Relaxed structures: BiTaO4

In BiTaO4, every Bi atom was replaced by As, Y, In or Sb. Each began in the structure of BiTaO4, and the atoms and the lattice relaxed within its symmetry.

AsTaO4 (Cmc21), unstable to distortion according to a learned potential, relaxed in r2SCAN (VASP):
{"group": "Cmc2_1", "cell": {"a": 3.9, "b": 14.397, "c": 5.584}, "sites": [["As", "4a", 0, 0.1757, 0.0608], ["O", "4a", 0, 0.1095, 0.3785], ["O", "4a", 0, 0.2928, 0.1505], ["O", "4a", 0, 0.3289, 0.66], ["O", "4a", 0, 0.4817, 0.2382], ["Ta", "4a", 0, 0.4076, 0.9593]]}

AsTaO4 (Cmc21), unstable to distortion according to a learned potential, relaxed in PBEsol (VASP):
{"group": "Cmc2_1", "cell": {"a": 3.886, "b": 14.471, "c": 5.559}, "sites": [["As", "4a", 0, 0.1775, 0.0575], ["O", "4a", 0, 0.1086, 0.3774], ["O", "4a", 0, 0.2946, 0.1552], ["O", "4a", 0, 0.3279, 0.6603], ["O", "4a", 0, 0.482, 0.2384], ["Ta", "4a", 0, 0.4079, 0.9586]]}

InTaO4 (Cmc21), unstable to distortion according to a learned potential, relaxed in r2SCAN (VASP):
{"group": "Cmc2_1", "cell": {"a": 3.644, "b": 16.297, "c": 5.242}, "sites": [["In", "4a", 0, 0.1968, 0.4952], ["O", "4a", 0, 0.1058, 0.1399], ["O", "4a", 0, 0.2922, 0.7686], ["O", "4a", 0, 0.3465, 0.2421], ["O", "4a", 0, 0.4858, 0.8662], ["Ta", "4a", 0, 0.4166, 0.5406]]}

InTaO4 (Cmc21), unstable to distortion according to a learned potential, relaxed in PBEsol (VASP):
{"group": "Cmc2_1", "cell": {"a": 3.646, "b": 16.238, "c": 5.246}, "sites": [["In", "4a", 0, 0.1981, 0.0044], ["O", "4a", 0, 0.1061, 0.3606], ["O", "4a", 0, 0.2935, 0.7299], ["O", "4a", 0, 0.3446, 0.2557], ["O", "4a", 0, 0.4867, 0.6389], ["Ta", "4a", 0, 0.4162, 0.958]]}

SbTaO4 (Cmc21), unstable to distortion according to a learned potential, relaxed in r2SCAN (VASP):
{"group": "Cmc2_1", "cell": {"a": 3.897, "b": 15.259, "c": 5.559}, "sites": [["O", "4a", 0, 0.0974, 0.4359], ["O", "4a", 0, 0.3023, 0.7173], ["O", "4a", 0, 0.3128, 0.1878], ["O", "4a", 0, 0.4903, 0.6703], ["Sb", "4a", 0, 0.2007, 0.9827], ["Ta", "4a", 0, 0.4158, 0.9533]]}

SbTaO4 (Cmc21), unstable to distortion according to a learned potential, relaxed in PBEsol (VASP):
{"group": "Cmc2_1", "cell": {"a": 3.887, "b": 15.237, "c": 5.557}, "sites": [["O", "4a", 0, 0.0986, 0.0785], ["O", "4a", 0, 0.3017, 0.7831], ["O", "4a", 0, 0.3153, 0.3088], ["O", "4a", 0, 0.4908, 0.8319], ["Sb", "4a", 0, 0.1996, 0.503], ["Ta", "4a", 0, 0.4152, 0.5473]]}

YTaO4 (Cmc21), held on the lattice of BiTaO4, relaxed in r2SCAN (VASP):
{"group": "Cmc2_1", "cell": {"a": 3.929, "b": 15.161, "c": 5.607}, "sites": [["O", "4a", 0, 0.098, 0.1039], ["O", "4a", 0, 0.2999, 0.769], ["O", "4a", 0, 0.3318, 0.2815], ["O", "4a", 0, 0.4804, 0.871], ["Ta", "4a", 0, 0.4148, 0.5491], ["Y", "4a", 0, 0.1954, 0.4782]]}

YTaO4 (Cmc21), held on the lattice of BiTaO4, relaxed in PBEsol (VASP):
{"group": "Cmc2_1", "cell": {"a": 3.921, "b": 15.11, "c": 5.581}, "sites": [["O", "4a", 0, 0.099, 0.1061], ["O", "4a", 0, 0.2995, 0.7701], ["O", "4a", 0, 0.3307, 0.2809], ["O", "4a", 0, 0.4812, 0.8689], ["Ta", "4a", 0, 0.4142, 0.5506], ["Y", "4a", 0, 0.1966, 0.476]]}
